Relaxed structures: Na2Sb2SeS3

The S and Se atoms of Na2Sb2SeS3 were arranged in different patterns on the sites that they share. All patterns used one cell of 16 atoms with 8 of these sites, and the atoms and the lattice relaxed.

Na2Sb2SeS3 (R-3m), relaxed in PBEsol (VASP):
{"group": "R-3m", "cell": {"a": 7.939, "c": 20.356}, "sites": [["Na", "3b", 0, 0, 0.5], ["Na", "9d", 0, 0.5, 0.5], ["S", "18h", 0.0009, 0.5005, 0.2576], ["Sb", "3a", 0, 0, 0], ["Sb", "9e", 0, 0.5, 0], ["Se", "6c", 0, 0, 0.2514]]}

Na2Sb2SeS3 (R-3m), relaxed in r2SCAN (VASP):
{"group": "R-3m", "cell": {"a": 7.992, "c": 20.388}, "sites": [["Na", "3a", 0, 0, 0], ["Na", "9e", 0, 0.5, 0], ["S", "18h", 0.001, 0.5005, 0.7571], ["Sb", "3b", 0, 0, 0.5], ["Sb", "9d", 0, 0.5, 0.5], ["Se", "6c", 0, 0, 0.2489]]}

Na2Sb2SeS3 (C2/m), relaxed in PBEsol (VASP):
{"group": "C2/m", "cell": {"a": 13.757, "b": 7.954, "c": 8.167, "beta": 124.12}, "sites": [["Na", "4g", 0, 0.2642, 0], ["Na", "4i", 0.2427, 0.5, 0.9934], ["S", "4i", 0.0068, 0.5, 0.2717], ["S", "8j", 0.2422, 0.2565, 0.7282], ["Sb", "4h", 0, 0.2536, 0.5], ["Sb", "4i", 0.2495, 0.5, 0.5097], ["Se", "4i", 0.0008, 0, 0.253]]}

Na2Sb2SeS3 (C2/m), relaxed in r2SCAN (VASP):
{"group": "C2/m", "cell": {"a": 13.882, "b": 8.082, "c": 8.196, "beta": 124.33}, "sites": [["Na", "4g", 0, 0.2638, 0], ["Na", "4i", 0.2433, 0.5, 0.9985], ["S", "4i", 0.0057, 0.5, 0.2726], ["S", "8j", 0.2423, 0.2668, 0.7335], ["Sb", "4h", 0, 0.2556, 0.5], ["Sb", "4i", 0.2496, 0, 0.4716], ["Se", "4i", 0.0006, 0, 0.2514]]}
